Relaxed structures: HfMoPt4Si6

One point defect at a time was put into HfMoPt4Si6: Si vacancy (next to 2 Hf, 4 Pt and 2 Si); Pt vacancy (site 1 of 4); O interstitial. The perfect cell has 24 atoms. Its lattice was held, and the atoms relaxed.

HfMoPt4Si6 (Pm), relaxed in r2SCAN:
{"group": "Pm", "cell": {"a": 5.53, "b": 3.541, "c": 9.405, "beta": 90.19}, "sites": [["Hf", "1a", 0.5034, 0, 0.5995], ["Mo", "1a", 0.0009, 0, 0.3896], ["Pt", "1a", 0.003, 0, 0.7201], ["Pt", "1a", 0.5013, 0, 0.2801], ["Pt", "1b", 0.003, 0.5, 0.9737], ["Pt", "1b", 0.5015, 0.5, 0.0345], ["Si", "1a", 0.348, 0, 0.8806], ["Si", "1a", 0.8454, 0, 0.1252], ["Si", "1b", 0.1413, 0.5, 0.5644], ["Si", "1b", 0.1912, 0.5, 0.2223], ["Si", "1b", 0.6773, 0.5, 0.4196], ["Si", "1b", 0.6864, 0.5, 0.7906]]}

HfMoPt4Si6 (Pm), relaxed in PBEsol:
{"group": "Pm", "cell": {"a": 5.495, "b": 3.542, "c": 9.323, "beta": 90.09}, "sites": [["Hf", "1b", 0.5025, 0.5, 0.5997], ["Mo", "1b", 0.9993, 0.5, 0.3903], ["Pt", "1a", 0.0075, 0, 0.9712], ["Pt", "1a", 0.5063, 0, 0.0366], ["Pt", "1b", 0.0012, 0.5, 0.7194], ["Pt", "1b", 0.4983, 0.5, 0.281], ["Si", "1a", 0.1445, 0, 0.5636], ["Si", "1a", 0.1891, 0, 0.223], ["Si", "1a", 0.6757, 0, 0.4204], ["Si", "1a", 0.6865, 0, 0.7888], ["Si", "1b", 0.3472, 0.5, 0.882], ["Si", "1b", 0.8445, 0.5, 0.124]]}

A neutral Si vacancy (next to 2 Hf, 4 Pt and 2 Si) in HfMoPt4Si6 (Pm), 24-atom cell, relaxed in r2SCAN:
23
Lattice="5.5298 3.541 0.0089 -5.5298 3.541 -0.0089 0.0152 3.541 9.4048" pbc="T T T"
Pt -2.75 5.312 0.341
Pt 2.794 5.312 0.257
Si -4.65 3.524 1.147
Si 0.88 3.558 1.155
Si -0.985 5.312 2.028
Si -1.097 1.771 2.079
Pt -2.778 3.613 2.649
Pt 2.752 3.469 2.658
Mo -0.028 3.545 3.64
Mo -0.028 7.078 3.64
Si 1.782 5.312 3.819
Si -3.809 5.312 4.048
Si -0.968 5.312 5.135
Si 4.98 5.312 5.57
Hf 2.717 6.95 5.638
Hf -2.813 7.214 5.629
Pt -0.043 3.753 6.752
Pt -0.043 6.87 6.752
Si 1.796 5.312 7.525
Si -1.893 7.087 8.304
Si 3.637 7.078 8.312
Pt 0.016 5.312 9.205
Pt 0.05 8.853 9.155

A neutral Si vacancy (next to 2 Hf, 4 Pt and 2 Si) in HfMoPt4Si6 (Pm), 24-atom cell, relaxed in PBEsol:
23
Lattice="5.4952 3.5424 0.0041 -5.4952 3.5424 -0.0041 0.0071 3.5424 9.3231" pbc="T T T"
Pt 2.752 5.314 0.264
Pt -2.756 5.314 0.368
Si -4.616 3.517 1.124
Si 0.879 3.567 1.128
Si -0.973 5.314 2.018
Si -1.081 1.771 2.067
Pt 2.748 3.484 2.639
Pt -2.748 3.601 2.635
Mo -0.022 3.542 3.613
Mo -0.022 7.086 3.613
Si 1.772 5.314 3.812
Si -3.771 5.314 4.001
Si -0.971 5.314 5.088
Si 4.905 5.314 5.498
Hf 2.688 6.974 5.602
Hf -2.807 7.195 5.598
Pt -0.034 3.743 6.686
Pt -0.034 6.884 6.686
Si 1.781 5.314 7.454
Si -1.88 7.097 8.246
Si 3.615 7.072 8.25
Pt 0.018 8.856 9.027
Pt -0.013 5.314 9.105

A neutral Pt vacancy (site 1 of 4) in HfMoPt4Si6 (Pm), 24-atom cell, relaxed in r2SCAN:
23
Lattice="5.5298 3.541 0.0089 -5.5298 3.541 -0.0089 0.0152 3.541 9.4048" pbc="T T T"
Pt -2.801 5.292 0.33
Pt 2.729 5.331 0.339
Si -4.668 3.541 1.136
Si 0.849 3.541 1.179
Si -1.082 1.787 2.091
Si -1.082 5.295 2.091
Pt -2.787 3.541 2.634
Pt 2.753 3.541 2.643
Mo -0.006 7.082 3.64
Mo -0.012 3.541 3.662
Si -3.759 5.295 3.967
Si 1.77 5.328 3.976
Si -0.738 5.325 5.293
Si 4.792 5.298 5.302
Hf -2.726 7.082 5.608
Hf 2.764 7.082 5.662
Pt -0.008 3.541 6.798
Si 1.77 5.24 7.472
Si -3.76 5.383 7.463
Si -1.806 7.082 8.237
Si 3.585 7.082 8.318
Pt -0.027 5.365 9.121
Pt -0.027 8.799 9.121

A neutral Pt vacancy (site 1 of 4) in HfMoPt4Si6 (Pm), 24-atom cell, relaxed in PBEsol:
23
Lattice="5.4952 3.5424 0.0041 -5.4952 3.5424 -0.0041 0.0071 3.5424 9.3231" pbc="T T T"
Pt -2.803 5.285 0.336
Pt 2.692 5.342 0.341
Si -4.638 3.542 1.123
Si 0.847 3.542 1.159
Si -1.065 1.789 2.082
Si -1.065 5.296 2.082
Pt -2.754 3.542 2.618
Pt 2.747 3.542 2.617
Mo -0.008 3.542 3.65
Mo -0.002 7.085 3.617
Si -3.731 5.3 3.935
Si 1.764 5.327 3.94
Si -0.74 5.348 5.278
Si 4.756 5.279 5.282
Hf -2.724 7.085 5.559
Hf 2.752 7.085 5.603
Pt -0.006 3.542 6.738
Si 1.737 5.268 7.379
Si -3.759 5.36 7.375
Si -1.787 7.085 8.146
Si 3.559 7.085 8.258
Pt -0.056 5.364 9.024
Pt -0.056 8.806 9.024

A neutral O interstitial in HfMoPt4Si6 (Pm), 24-atom cell, relaxed in r2SCAN:
25
Lattice="5.5298 3.541 0.0089 -5.5298 3.541 -0.0089 0.0152 3.541 9.4048" pbc="T T T"
Pt -2.777 5.253 0.271
Pt 2.779 5.19 0.549
Si -4.632 3.606 1.197
Si 0.895 3.577 1.232
Si -1 5.361 2.099
Si -1.01 1.811 2.177
Pt -2.718 3.638 2.643
Pt 2.81 3.463 2.705
Mo 0.054 3.611 3.678
Mo 0.053 7.14 3.673
Si 1.819 5.379 3.832
Si -3.708 5.346 4.079
Si -0.801 5.399 5.233
Si 4.882 5.419 5.38
Hf -2.666 7.283 5.536
Hf 2.815 7.012 5.619
Pt -0.05 3.737 6.762
Pt 0.033 7.197 6.784
Si 1.665 5.43 7.406
O -2.899 6.369 7.367
Si 1.823 8.48 7.734
Si 3.723 7.053 8.363
Si -1.74 6.984 8.5
Pt 0.012 5.39 9.157
Pt -0.005 8.973 9.178

A neutral O interstitial in HfMoPt4Si6 (Pm), 24-atom cell, relaxed in PBEsol:
25
Lattice="5.4952 3.5424 0.0041 -5.4952 3.5424 -0.0041 0.0071 3.5424 9.3231" pbc="T T T"
Pt -2.781 5.288 0.298
Pt 2.73 5.213 0.557
Si -4.593 3.592 1.182
Si 0.889 3.563 1.207
Si -0.975 5.364 2.082
Si -1.001 1.806 2.168
Pt -2.686 3.647 2.632
Pt 2.804 3.46 2.681
Mo 0.057 3.608 3.65
Mo 0.057 7.134 3.648
Si 1.815 5.377 3.791
Si -3.686 5.344 4.057
Si -0.819 5.388 5.189
Si 4.829 5.409 5.312
Hf -2.661 7.283 5.493
Hf 2.793 7.014 5.573
Pt -0.036 3.711 6.693
Pt 0.023 7.179 6.711
Si 1.659 5.428 7.337
O -2.885 6.418 7.329
Si 1.8 8.504 7.624
Si 3.694 7.079 8.294
Si -1.719 7.017 8.467
Pt -0.019 5.363 9.059
Pt -0.032 8.963 9.067
